Ag2SiTeO6 (R3)

The starting structure is that of Na2GeTeO6 (R3), with Ge replaced by Si and Na replaced by Ag.

How was it computed?
VASP relaxed the cell in LDA, with PBE PAW potentials (O, Si, Ag, Te), a 520 eV cutoff, Gaussian smearing of 0.02 eV. That geometry also served for the hybrid HSE06@PBE (GPAW) and r2SCAN+D4 (VASP). A copy was also relaxed with the machine-learned potential MACE-MPA-0.

Computing times, on virtual CPUs of a shared server
Method | k-points | One run
LDA (VASP) | 7×7×7 | not given
r2SCAN+D4 (VASP) | 7×7×7 | not given
HSE06@PBE (GPAW) | 4×4×4 | 13 min on 4 CPUs
MACE-MPA-0 | n/a | under 1 s on 1 CPU
One run is the wall time to compute the 10-atom cell from scratch, at fixed geometry with those k-points, plus any analysis of its bands, orbitals and charges, which differs between methods.

Spin-orbit coupling is left out of the properties listed below, though the crystal holds Te. In LDA, the valence edge lies off the points of symmetry and was only roughly located, which at times puts the hole mass 10% or more off.

Where are the atoms?
data_Ag2SiTeO6
_symmetry_space_group_name_H-M 'R3'
_symmetry_Int_Tables_number 146
_cell_length_a 4.967
_cell_length_b 4.967
_cell_length_c 16.587
_cell_angle_alpha 90
_cell_angle_beta 90
_cell_angle_gamma 120
loop_
_atom_site_label
_atom_site_fract_x
_atom_site_fract_y
_atom_site_fract_z
O1 0.0357 0.3076 0.2702
O2 0.017 0.6251 0.0627
Si1 0 0 0.336
Ag1 0 0 0.1438
Ag2 0 0 0.8573
Te1 0 0 0.6642

Si has 6 O at 1.78 to 1.81 Å; Te has 6 O at 1.93 to 1.94 Å.

What does the calculation predict?
Band gap (eV): LDA gives 0.44, HSE06@PBE gives 2.22, r2SCAN+D4 gives 0.98
Formation energy (eV/atom): LDA gives −1.497, MACE-MPA-0 gives −1.331
Volume per atom (Å³): LDA gives 11.82, MACE-MPA-0 gives 12.80
Harmonic-mean electron mass (m_e): LDA gives 0.277
Harmonic-mean hole mass (m_e): LDA gives 1.72

In LDA the gap is nearly direct; the valence edge is mainly Ag d and O p.

What is known of its stability?
At 0 K, MACE-MPA-0 finds almost no stiffness against one strain.